Monoclinic Mg2Cd2Se3Te from first principles

The starting structure is that of CdSe (P6_3mc), with 1/4 of the Se replaced by Te and 1/2 of the Cd replaced by Mg in one ordered arrangement.

How was it computed?
The geometry is from r2SCAN (our DFT code, 500 eV cutoff) under symmetry constraints. Single-point runs followed with G0W0@r2SCAN (VASP). Values from PBEsol (our DFT code) follow a separate relaxation.

Computing times, on virtual CPUs of a shared AMD EPYC server
Method | k-points | One run
r2SCAN (our DFT code) | 4×6×3 | 92 s on 1 CPU
PBEsol (our DFT code) | 4×6×3 | 63 s on 1 CPU
SCAN (VASP) | 4×6×3 | not given
HSE06 (our DFT code) | 2×3×2 | 73 s on 1 CPU
HISS (our DFT code) | 2×3×2 | 80 s on 1 CPU
G0W0@r2SCAN (VASP) | 2×4×2 | not given
evGW@r2SCAN (VASP) | 2×3×2 | not given
One run is the wall time to compute the 8-atom cell from scratch, at fixed geometry with those k-points, plus any analysis of its bands, orbitals and charges, which differs between methods.

The G0W0@r2SCAN gap is rough, as its basis and k-mesh aren't fully converged. Spin-orbit coupling is left out of the properties listed below, though the crystal holds Te.

Where are the atoms?
{"space_group": "Pm (No. 6)", "abc_angstrom": [7.091, 4.359, 7.542], "angles": [90, 90.02, 90], "sites": [["Mg", "1a", 0.4705, 0, 0.6656], ["Mg", "1b", 0.5027, 0.5, 0.167], ["Se", "1b", 0.3856, 0.5, 0.8382], ["Se", "1b", 0.8693, 0.5, 0.1698], ["Se", "1a", 0.3874, 0, 0.3274], ["Cd", "1b", 0.0114, 0.5, 0.8474], ["Cd", "1a", 0.0115, 0, 0.3201], ["Te", "1a", 0.8651, 0, 0.6644]]}

What does the calculation predict?
Property | Method and value
Band gap (eV) | r2SCAN gives 1.59, G0W0@r2SCAN gives 2.31, PBEsol gives 1.02
Formation energy (eV/atom) | r2SCAN gives −1.032, PBEsol gives −0.816
Volume per atom (Å³) | r2SCAN gives 29.14, PBEsol gives 28.63
Mean static permittivity | r2SCAN gives 8.4

In r2SCAN the gap is direct; the valence edge is mainly Te p. evGW@r2SCAN tends to overestimate gaps. The self-consistent evGW@r2SCAN in the program VASP gives a band gap of 2.58 eV.

What is known of its stability?
At 0 K, r2SCAN finds no imaginary vibration at the zone centre.